ZrVS2Se2 (Pm)

The starting structure is that of ZrSe2 (P-3m1), with half of the Se replaced by S and half of the Zr replaced by V in one ordered arrangement.

Method
We optimised the atoms and lattice with plane-wave PBE+D3(BJ) in VASP, keeping the symmetry.

Computing times, on virtual CPUs of a shared server
Method | k-points | One run
PBE+D3(BJ) (VASP) | 7×11×6 | 2.3 min on 6 CPUs
One run is the wall time to compute the 6-atom cell from scratch, at fixed geometry with those k-points, plus any analysis of its bands, orbitals and charges, which differs between methods.

The density of states is a broadened average over interpolated bands, and can be 20% or more from the value at the Fermi level itself. The formation energy's elemental references include the S8 molecule. Bulk ZrVS2Se2 was computed with parallel spins. At its relaxed geometry under PBE+D3(BJ), one antiparallel start ends about 30 meV per magnetic atom higher, and no other order was tried. The k-mesh alone can make changes of about 3% in the density of states, so its trend here is hardly resolved.

Structure
The crystal is monoclinic (Pm). Its primitive cell in POSCAR format:
ZrVS2Se2
1.0
5.7716 0 0.0024
0 3.4751 0
0.0024 0 6.0331
S V Se Zr
2 1 2 1
Direct
0.7524 0 0.3555
0.7344 0.5 0.8143
0.9903 0.5 0.4978
0.2769 0.5 0.1796
0.2664 0 0.6528
0.9796 0 0.9999

Properties
Property | PBE+D3(BJ)
Formation energy (eV/atom) | −1.102
Spin moment per atom (μB) | 0.18
Volume per atom (Å³) | 20.17
Density of states at E_F (states/eV per atom) | 0.48

It has no band gap in PBE+D3(BJ), and the states at the Fermi level are mainly V d.